Relaxed structures: Mg2Sn

In Mg2Sn, one Sn atom in 8 was replaced by Al or Bi. All runs used one cell of 24 atoms, in which the atoms and the lattice relaxed.

Mg2Sn (Fm-3m), relaxed in SCAN (VASP):
{"group": "Fm-3m", "cell": {"a": 6.737}, "sites": [["Mg", "8c", 0.25, 0.25, 0.25], ["Sn", "4a", 0, 0, 0]]}

Al substituting for Sn in Mg2Sn (Fm-3m), 1 in 8, relaxed in PBEsol (VASP):
{"group": "Fm-3m", "cell": {"a": 13.449}, "sites": [["Al", "4a", 0, 0, 0], ["Mg", "32f", 0.1217, 0.1217, 0.1217], ["Mg", "32f", 0.1256, 0.1256, 0.3744], ["Sn", "4b", 0, 0, 0.5], ["Sn", "24d", 0, 0.25, 0.25]]}

Al substituting for Sn in Mg2Sn (Fm-3m), 1 in 8, relaxed in SCAN (VASP):
{"group": "Fm-3m", "cell": {"a": 13.445}, "sites": [["Al", "4a", 0, 0, 0], ["Mg", "32f", 0.1216, 0.1216, 0.1216], ["Mg", "32f", 0.1257, 0.1257, 0.3743], ["Sn", "4b", 0, 0, 0.5], ["Sn", "24d", 0, 0.25, 0.25]]}

Bi substituting for Sn in Mg2Sn (Fm-3m), 1 in 8, relaxed in PBEsol (VASP):
{"group": "Fm-3m", "cell": {"a": 13.536}, "sites": [["Bi", "4a", 0, 0, 0], ["Mg", "32f", 0.1241, 0.1241, 0.3759], ["Mg", "32f", 0.1292, 0.1292, 0.1292], ["Sn", "4b", 0, 0, 0.5], ["Sn", "24d", 0, 0.25, 0.25]]}

Bi substituting for Sn in Mg2Sn (Fm-3m), 1 in 8, relaxed in SCAN (VASP):
{"group": "Fm-3m", "cell": {"a": 13.529}, "sites": [["Bi", "4a", 0, 0, 0], ["Mg", "32f", 0.124, 0.124, 0.376], ["Mg", "32f", 0.1291, 0.1291, 0.1291], ["Sn", "4b", 0, 0, 0.5], ["Sn", "24d", 0, 0.25, 0.25]]}
